Relaxed structures: SnSi3

In SnSi3, one Si atom in 18 (site 9 of 9) was replaced by B, Al or P. All runs used one cell of 24 atoms, in which the atoms and the lattice relaxed.

SnSi3 (P1), relaxed in PBEsol:
24
Lattice="0.0011 -7.928 -0.0011 -2.3539 3.9653 6.6442 -8.202 -1.9819 -6.6317" pbc="T T T"
Si -6.933 -7.928 -4.929
Si -6.934 -3.964 -4.928
Si -7.023 -7.927 -2.498
Si -7.024 -3.963 -2.498
Si -3.514 -5.946 -2.396
Si -3.515 -1.982 -2.395
Si -4.692 -7.928 -1.788
Si -4.693 -3.964 -1.787
Si -8.224 -5.945 -1.677
Si -8.225 -1.981 -1.676
Si -8.375 -5.944 0.747
Sn -4.534 -3.963 0.732
Si -8.375 -1.98 0.748
Sn -4.534 0.001 0.733
Sn -1.113 -5.946 0.84
Sn -1.113 -1.982 0.841
Sn -6.061 -1.981 1.734
Sn -6.062 1.983 1.735
Si -2.293 -3.964 1.861
Si -2.294 0 1.862
Si -2.342 -3.963 4.199
Si -2.343 0.001 4.199
Si -3.531 -1.981 4.892
Si -3.532 1.983 4.893

B substituting for Si (site 9 of 9) in SnSi3 (P1), 1 in 18, relaxed in PBEsol:
24
Lattice="0.0028 -7.8042 -0.0004 -2.3181 3.9033 6.5477 -8.1624 -1.9486 -6.5671" pbc="T T T"
Si -6.965 -7.793 -4.895
Si -6.922 -3.912 -4.874
Si -6.978 -7.8 -2.485
Si -6.965 -3.904 -2.454
Si -3.469 -5.852 -2.356
Si -3.475 -1.95 -2.368
Si -4.667 -7.804 -1.751
Si -8.224 -5.852 -1.751
Si -4.645 -3.9 -1.712
Si -8.19 -1.949 -1.696
Si -8.38 -5.841 0.659
Si -8.302 -1.96 0.704
Sn -4.2 -3.911 0.798
Sn -4.493 0.021 0.758
Sn -1.212 -5.682 0.895
Sn -1.189 -2.122 0.9
Sn -6.064 -5.747 1.67
Sn -5.999 -2.045 1.69
B -2.244 -3.9 1.839
Si -2.226 -0.002 1.819
Si -2.316 -3.9 3.873
Si -2.346 -0.001 4.133
Si -3.468 -1.986 4.832
Si -3.468 1.987 4.827

Al substituting for Si (site 9 of 9) in SnSi3 (P1), 1 in 18, relaxed in PBEsol:
24
Lattice="-0.0054 -7.8723 -0.0006 -2.3404 3.9351 6.7151 -8.2216 -1.9744 -6.7218" pbc="T T T"
Si -6.989 -7.896 -5
Si -6.945 -3.919 -5.013
Si -7.072 -3.945 -2.572
Si -7.055 -7.878 -2.54
Si -3.528 -5.936 -2.455
Si -3.513 -1.948 -2.46
Si -4.731 -3.937 -1.925
Si -4.728 -7.882 -1.776
Si -8.239 -5.912 -1.665
Si -8.258 -1.975 -1.714
Sn -4.388 -3.897 0.568
Si -8.407 -1.985 0.736
Si -8.317 -5.899 0.768
Sn -1.153 -5.874 0.84
Sn -1.092 -2.002 0.813
Sn -4.56 -0.032 0.769
Sn -5.996 -5.784 1.726
Sn -6.087 -2.085 1.726
Si -2.292 -0.024 1.863
Al -2.295 -3.909 2.028
Si -2.353 -0.01 4.218
Si -2.351 -3.937 4.391
Si -3.545 -1.966 4.983
Si -3.535 1.956 4.967

P substituting for Si (site 9 of 9) in SnSi3 (P1), 1 in 18, relaxed in PBEsol:
24
Lattice="-0.0056 -7.9252 0.0031 -2.3334 3.9584 6.6219 -8.1389 -1.9844 -6.6089" pbc="T T T"
Si -6.882 -7.843 -4.89
Si -6.825 -3.917 -4.877
Si -6.978 -7.866 -2.479
Si -6.959 -3.902 -2.461
Si -3.5 -5.861 -2.394
Si -3.501 -1.893 -2.37
Si -4.664 -7.832 -1.781
Si -4.635 -3.879 -1.763
Si -8.158 -5.885 -1.678
Si -8.15 -1.925 -1.662
Si -8.356 -5.87 0.733
Sn -4.5 -4.319 0.739
Si -8.292 -1.936 0.745
Sn -4.539 -0.311 0.706
Sn -1.11 -5.932 0.825
Sn -1.062 -1.888 0.83
Sn -6.006 -2.314 1.744
P -2.267 -3.902 1.847
Sn -6.065 1.646 1.77
Si -2.335 0.049 1.865
Si -2.32 -3.91 4.163
Si -2.313 0.048 4.192
Si -3.513 -1.921 4.846
Si -3.503 2.027 4.843
